Relaxed structures: CoAg7

In CoAg7, every Ag atom was replaced by Ni or Cu. Each began in the structure of CoAg7, and the atoms and the lattice relaxed within its symmetry.

CoAg7 (Fmmm), spin-polarized, relaxed in PBEsol (our DFT code):
{"group": "Fmmm", "cell": {"a": 5.686, "b": 5.693, "c": 15.767}, "sites": [["Ag", "4b", 0, 0, 0.5], ["Ag", "8i", 0, 0, 0.2503], ["Ag", "16j", 0.25, 0.25, 0.1204], ["Co", "4a", 0, 0, 0]]}

CoAg7 (Fmmm), spin-polarized, relaxed in BEEF-vdW (VASP):
{"group": "Fmmm", "cell": {"a": 5.905, "b": 5.908, "c": 16.361}, "sites": [["Ag", "4b", 0, 0, 0.5], ["Ag", "8i", 0, 0, 0.2496], ["Ag", "16j", 0.25, 0.25, 0.1205], ["Co", "4a", 0, 0, 0]]}

CoAg7 (Fmmm), spin-polarized, relaxed in r2SCAN+rVV10 (our DFT code):
{"group": "Fmmm", "cell": {"a": 5.737, "b": 5.739, "c": 15.933}, "sites": [["Ag", "4b", 0, 0, 0.5], ["Ag", "8i", 0, 0, 0.2498], ["Ag", "16j", 0.25, 0.25, 0.1213], ["Co", "4a", 0, 0, 0]]}

CoAg7 (started in Fmmm), spin-polarized, relaxed in HSE06 (our DFT code):
{"group": "I4/mmm", "cell": {"a": 4.125, "c": 16.189}, "sites": [["Ag", "2b", 0, 0, 0.5], ["Ag", "4e", 0, 0, 0.2497], ["Ag", "8g", 0, 0.5, 0.1217], ["Co", "2a", 0, 0, 0]]}

CoAg7 (Fmmm), spin-polarized, relaxed in HSE12s (our DFT code):
{"group": "Fmmm", "cell": {"a": 5.855, "b": 5.857, "c": 16.241}, "sites": [["Ag", "4b", 0, 0, 0.5], ["Ag", "8i", 0, 0, 0.2498], ["Ag", "16j", 0.25, 0.25, 0.1219], ["Co", "4a", 0, 0, 0]]}

CoNi7 (started in Cmmm), spin-polarized, relaxed in PBEsol (our DFT code) (doubtful):
{"group": "I4/mmm", "cell": {"a": 3.468, "c": 13.834}, "sites": [["Co", "2a", 0, 0, 0], ["Ni", "2b", 0, 0, 0.5], ["Ni", "4e", 0, 0, 0.251], ["Ni", "8g", 0, 0.5, 0.1242]]}

CoNi7 (Cmmm), spin-polarized, relaxed in r2SCAN+rVV10 (our DFT code):
{"group": "Cmmm", "cell": {"a": 4.916, "b": 13.887, "c": 4.916}, "sites": [["Co", "2a", 0, 0, 0], ["Co", "2c", 0, 0.5, 0.5], ["Ni", "2b", 0, 0.5, 0], ["Ni", "2d", 0, 0, 0.5], ["Ni", "4i", 0, 0.2509, 0], ["Ni", "4j", 0, 0.2492, 0.5], ["Ni", "16r", 0.2488, 0.1254, 0.2486]]}

CoCu7 (Fmmm), spin-polarized, relaxed in PBEsol (our DFT code):
{"group": "Fmmm", "cell": {"a": 5.067, "b": 5.07, "c": 13.958}, "sites": [["Co", "4a", 0, 0, 0], ["Cu", "4b", 0, 0, 0.5], ["Cu", "8i", 0, 0, 0.2503], ["Cu", "16j", 0.25, 0.25, 0.124]]}

CoCu7 (Fmmm), spin-polarized, relaxed in BEEF-vdW (VASP):
{"group": "Fmmm", "cell": {"a": 5.195, "b": 5.204, "c": 14.378}, "sites": [["Co", "4a", 0, 0, 0], ["Cu", "4b", 0, 0, 0.5], ["Cu", "8i", 0, 0, 0.25], ["Cu", "16j", 0.25, 0.25, 0.1238]]}

CoCu7 (started in Fmmm), spin-polarized, relaxed in r2SCAN+rVV10 (our DFT code):
{"group": "I4/mmm", "cell": {"a": 3.593, "c": 14.06}, "sites": [["Co", "2a", 0, 0, 0], ["Cu", "2b", 0, 0, 0.5], ["Cu", "4e", 0, 0, 0.2499], ["Cu", "8g", 0, 0.5, 0.1251]]}

CoCu7 (Fmmm), spin-polarized, relaxed in HSE06 (our DFT code):
{"group": "Fmmm", "cell": {"a": 5.177, "b": 5.181, "c": 14.426}, "sites": [["Co", "4a", 0, 0, 0], ["Cu", "4b", 0, 0, 0.5], ["Cu", "8i", 0, 0, 0.2495], ["Cu", "16j", 0.25, 0.25, 0.1257]]}

CoCu7 (Fmmm), spin-polarized, relaxed in HSE12s (our DFT code):
{"group": "Fmmm", "cell": {"a": 5.208, "b": 5.212, "c": 14.499}, "sites": [["Co", "4a", 0, 0, 0], ["Cu", "4b", 0, 0, 0.5], ["Cu", "8i", 0, 0, 0.2494], ["Cu", "16j", 0.25, 0.25, 0.126]]}
